Relaxed structures: MoPt3Cu2

In MoPt3Cu2, every Pt atom was replaced by Al or Ru. Each began in the structure of MoPt3Cu2, and the atoms and the lattice relaxed within its symmetry.

MoPt3Cu2 (P4/mmm), relaxed in optB88-vdW (VASP):
{"group": "P4/mmm", "cell": {"a": 2.794, "c": 11.092}, "sites": [["Cu", "2g", 0, 0, 0.3411], ["Mo", "1a", 0, 0, 0], ["Pt", "1d", 0.5, 0.5, 0.5], ["Pt", "2h", 0.5, 0.5, 0.1733]]}

MoPt3Cu2 (P4/mmm), relaxed in mBEEF (VASP):
{"group": "P4/mmm", "cell": {"a": 2.718, "c": 11.017}, "sites": [["Cu", "2g", 0, 0, 0.3409], ["Mo", "1a", 0, 0, 0], ["Pt", "1d", 0.5, 0.5, 0.5], ["Pt", "2h", 0.5, 0.5, 0.1735]]}

MoPt3Cu2 (P4/mmm), relaxed in HSE06 (our DFT code):
{"group": "P4/mmm", "cell": {"a": 2.765, "c": 11.011}, "sites": [["Cu", "2g", 0, 0, 0.3402], ["Mo", "1a", 0, 0, 0], ["Pt", "1d", 0.5, 0.5, 0.5], ["Pt", "2h", 0.5, 0.5, 0.1715]]}

MoAl3Cu2 (P4/mmm), unstable to distortion according to a learned potential, relaxed in PBEsol (our DFT code):
{"group": "P4/mmm", "cell": {"a": 2.729, "c": 10.998}, "sites": [["Al", "1d", 0.5, 0.5, 0.5], ["Al", "2h", 0.5, 0.5, 0.1834], ["Cu", "2g", 0, 0, 0.3422], ["Mo", "1a", 0, 0, 0]]}

MoAl3Cu2 (P4/mmm), unstable to distortion according to a learned potential, relaxed in HSE06 (our DFT code):
{"group": "P4/mmm", "cell": {"a": 2.735, "c": 11.176}, "sites": [["Al", "1d", 0.5, 0.5, 0.5], ["Al", "2h", 0.5, 0.5, 0.1809], ["Cu", "2g", 0, 0, 0.3409], ["Mo", "1a", 0, 0, 0]]}

MoRu3Cu2 (P4/mmm), relaxed in PBEsol (our DFT code) (doubtful: two programs disagree under PBEsol):
{"group": "P4/mmm", "cell": {"a": 2.708, "c": 10.766}, "sites": [["Cu", "2g", 0, 0, 0.3403], ["Mo", "1a", 0, 0, 0], ["Ru", "1d", 0.5, 0.5, 0.5], ["Ru", "2h", 0.5, 0.5, 0.1751]]}

MoRu3Cu2 (P4/mmm), relaxed in optB88-vdW (VASP):
{"group": "P4/mmm", "cell": {"a": 2.735, "c": 10.988}, "sites": [["Cu", "2g", 0, 0, 0.3395], ["Mo", "1a", 0, 0, 0], ["Ru", "1d", 0.5, 0.5, 0.5], ["Ru", "2h", 0.5, 0.5, 0.1732]]}

MoRu3Cu2 (P4/mmm), relaxed in mBEEF (VASP):
{"group": "P4/mmm", "cell": {"a": 2.692, "c": 10.877}, "sites": [["Cu", "2g", 0, 0, 0.3405], ["Mo", "1a", 0, 0, 0], ["Ru", "1d", 0.5, 0.5, 0.5], ["Ru", "2h", 0.5, 0.5, 0.174]]}

MoRu3Cu2 (P4/mmm), relaxed in HSE06 (our DFT code):
{"group": "P4/mmm", "cell": {"a": 2.692, "c": 11.016}, "sites": [["Cu", "2g", 0, 0, 0.3385], ["Mo", "1a", 0, 0, 0], ["Ru", "1d", 0.5, 0.5, 0.5], ["Ru", "2h", 0.5, 0.5, 0.1704]]}

MoRu3Cu2 (P4/mmm), held on the lattice of MoPt3Cu2, relaxed in r2SCAN (our DFT code):
{"group": "P4/mmm", "cell": {"a": 2.765, "c": 11.0}, "sites": [["Cu", "2g", 0, 0, 0.3398], ["Mo", "1a", 0, 0, 0], ["Ru", "1d", 0.5, 0.5, 0.5], ["Ru", "2h", 0.5, 0.5, 0.1725]]}

MoRu3Cu2 (P4/mmm), held on the lattice of MoPt3Cu2, relaxed in PBEsol (our DFT code):
{"group": "P4/mmm", "cell": {"a": 2.75, "c": 10.944}, "sites": [["Cu", "2g", 0, 0, 0.3398], ["Mo", "1a", 0, 0, 0], ["Ru", "1d", 0.5, 0.5, 0.5], ["Ru", "2h", 0.5, 0.5, 0.1727]]}

MoRu3Cu2 (P4/mmm), held on the lattice of MoPt3Cu2, relaxed in mBEEF (VASP):
{"group": "P4/mmm", "cell": {"a": 2.718, "c": 11.016}, "sites": [["Cu", "2g", 0, 0, 0.3403], ["Mo", "1a", 0, 0, 0], ["Ru", "1d", 0.5, 0.5, 0.5], ["Ru", "2h", 0.5, 0.5, 0.1722]]}

MoRu3Cu2 (P4/mmm), held on the lattice of MoPt3Cu2, relaxed in HSE06 (our DFT code):
{"group": "P4/mmm", "cell": {"a": 2.765, "c": 11.01}, "sites": [["Cu", "2g", 0, 0, 0.3386], ["Mo", "1a", 0, 0, 0], ["Ru", "1d", 0.5, 0.5, 0.5], ["Ru", "2h", 0.5, 0.5, 0.1684]]}
